Computed properties of Ba3In2O3Te3 (Imm2)

This crystal was built from Ba3In2O3S3 (Imm2; itself made from Ba3In2O6 by substitution) by replacing S by Te.

Our DFT code relaxed the cell in r2SCAN, with our DFT code's soft PAW datasets, plane waves to 500 eV, Gaussian smearing of 0.02 eV. That geometry also served for the hybrid PBEsol0 (our DFT code). A copy was also relaxed with PBEsol (our DFT code) and the machine-learned potential MACE-MPA-0.

Computing times, on virtual CPUs of a shared Intel Xeon (Granite Rapids) server
Method | k-points | One run
r2SCAN (our DFT code) | 6×6×6 | 2 min on 2 CPUs
r2SCAN (VASP) | 6×6×6 | not given
PBEsol (our DFT code) | 6×6×6 | 1.7 min on 1 CPU
LAK (VASP) | 6×6×6 | not given
PBEsol0 (our DFT code) | 3×3×3 | 8 min on 2 CPUs
MACE-MPA-0 | n/a | under 1 s on 1 CPU
One run is the wall time to compute the 11-atom cell from scratch, at fixed geometry with those k-points, plus any analysis of its bands, orbitals and charges, which differs between methods.

A machine-learned potential finds that this structure, once disturbed, distorts and gains at least 157 meV per atom. Spin-orbit coupling is left out of the properties listed below, though the crystal holds Te.

Property | r2SCAN | PBEsol0 | PBEsol | MACE-MPA-0
Band gap (eV) | 0.00 | 0.79 | 0.00 | n/a
Formation energy (eV/atom) | −1.599 | n/a | −1.420 | −1.487
Volume per atom (Å³) | 29.36 | n/a | 28.30 | 30.28

It has no band gap in r2SCAN.

At 0 K, MACE-MPA-0 finds it unstable, with imaginary vibration at the zone centre (down to 122i cm⁻¹).

The crystal is orthorhombic (Imm2). Its primitive cell in fractional coordinates:
a, b, c = 4.923, 4.449, 15.111 Å; α, β, γ = 98.47°, 80.63°, 90°
O 0.1923 0.8077 0.6154
O 0.9554 0.5446 0.0892
O 0.1291 0.3709 0.7417
Te 0.7912 0.2088 0.4175
Te 0.3827 0.1173 0.2345
Te 0.5717 0.9283 0.8566
In 0.9279 0.0721 0.1442
In 0.1226 0.8774 0.7548
Ba 0.6699 0.3301 0.6602
Ba 0.2739 0.7261 0.4522
Ba 0.4832 0.5168 0.0337